Zr2Ru5FeB2 (P4/mbm)

The starting structure is Materials Project mp-1207396.

Method
VASP relaxed the atoms and the lattice in PBE, with PBE PAW potentials (B, Fe_pv, Zr_sv, Ru_pv), a 520 eV cutoff, Gaussian smearing of 0.1 eV and 3×3×9 k-points along the computed cell's own vectors. The spins are collinear and spin–orbit coupling is left out, so no moment has an orbital part. An atom's moment is the part within a sphere round it, so the atoms' moments needn't add up to the cell's. In a test, such moments on V to Ni lay typically 0.2 to 0.4 μB from measured ordered moments. In a test, a search of spin orders like the one below ended with antiparallel spins for three in four known antiferromagnets, and with parallel ones for seven in eight ferromagnets.

Computing times, on virtual CPUs of a shared server
Method | k-points | Work | Runs | Total CPU time
PBE (VASP) | 3×3×9 | 1 cell of 20 atoms, relaxed | 5 | 1.7 h
A total includes any relaxation, mostly from another method's geometry, and further runs for band edges, spin states, other properties or references, whose cells and meshes can differ.

The PBE formation energy is against the pure elements, each relaxed by the same method, and has no fitted corrections. In a test on known compounds, such values lay typically 0.05 eV per atom from measured enthalpies, and over 0.18 in one case of ten. It doesn't show whether the crystal is stable against other compounds.

Structure
The crystal is tetragonal (P4/mbm). Its 20-atom cell in POSCAR format:
Zr2Ru5FeB2
1.0
9.316 0 0
0 9.316 0
0 0 3.0766
B Fe Zr Ru
4 2 4 10
Direct
0.1242 0.6242 0
0.8758 0.3758 0
0.6242 0.8758 0
0.3758 0.1242 0
0 0 0
0.5 0.5 0
0.6759 0.1759 0
0.3241 0.8241 0
0.1759 0.3241 0
0.8241 0.6759 0
0.2137 0.0705 0.5
0.7863 0.9295 0.5
0.0705 0.7863 0.5
0.7137 0.4295 0.5
0.9295 0.2137 0.5
0.2863 0.5705 0.5
0.5705 0.7137 0.5
0.4295 0.2863 0.5
0.5 0 0.5
0 0.5 0.5

Spin moments in μB, in the same order of atoms:
PBE: 0.00 0.00 0.00 0.00 2.70 −2.70 0.00 0.00 0.00 0.00 0.10 0.10 0.10 −0.10 0.10 −0.10 −0.10 −0.10 0.00 0.00

Results
Property | Method and value
Net spin moment of the 20-atom cell | PBE gives 0.00 μB
Formation energy | PBE gives −0.512 eV/atom
Volume | PBE gives 13.35 Å³ per atom

In PBE the state given has antiparallel spins that cancel, and no gap or one of under 0.1 eV. Its spins started with sizes of 3 μB on Fe. The crystal was first relaxed from a start with parallel spins, and one other pattern of signs was then tried at that geometry. That lay 42 meV per atom of Fe below the first state, so it was relaxed in its turn and is the one given. The first had parallel spins, with a net moment of 5.43 μB for this cell. An order that wasn't tried may lie lower. The relaxation kept the symmetry of the atoms and their starting spins. Any distortions of under 0.02 Å were then averaged out.